Orthorhombic InGaSeTe from first principles

This crystal was derived from InGaSeTe (Fmmm; itself made from InGaTe2 by substitution) by rearranging the Se and Te atoms into a pattern of space group Amm2.

The geometry is from PBE (GPAW, 550 eV cutoff) under symmetry constraints. Values from the machine-learned potential MACE-MPA-0 follow a separate relaxation.

Computing times, on virtual CPUs of a shared server
Method | k-points | One run
PBE (GPAW) | 5×4×4 | 3.6 min on 6 CPUs
MACE-MPA-0 | n/a | under 1 s on 1 CPU
One run is the wall time to compute the 16-atom cell from scratch, at fixed geometry with those k-points, plus any analysis of its bands, orbitals and charges, which differs between methods.

A machine-learned potential finds that this structure, once disturbed, distorts and gains at least 8 meV per atom. The density of states is a broadened average over interpolated bands, and can be 20% or more from the value at the Fermi level itself.

The crystal is orthorhombic (Amm2). Its primitive cell in extended XYZ format, in Å:
16
Lattice="6.5888 0 0 0 5.8695 -5.9934 0 5.9893 5.8737" pbc="T T T"
Ga 1.763 0.032 0
Ga 4.993 5.981 -0.06
Ga 4.992 0.032 0
Ga 1.763 5.981 -0.06
Se 3.378 1.897 -0.019
Se 0.083 7.806 -0.079
Se 3.378 5.964 -1.94
Se 3.378 6.002 1.819
Te 3.378 9.764 -0.099
Te 0.083 3.89 -0.039
Te 0.083 5.991 3.795
Te 0.083 5.913 -3.915
In 1.763 2.945 -2.99
In 4.992 3.005 2.93
In 4.992 2.945 -2.99
In 1.763 3.005 2.93

At 0 K, MACE-MPA-0 finds it unstable, with imaginary vibration at the zone centre (down to 38i cm⁻¹). In PBE another ordering, of space group P4/mbm, lies 3 meV/atom lower.

Formation energy (eV/atom): PBE gives −0.391, MACE-MPA-0 gives −0.412
Volume per atom (Å³): PBE gives 28.98, MACE-MPA-0 gives 29.50
Density of states within 0.4 eV of E_F (states/eV per atom): PBE gives 0.07

It has no band gap in PBE.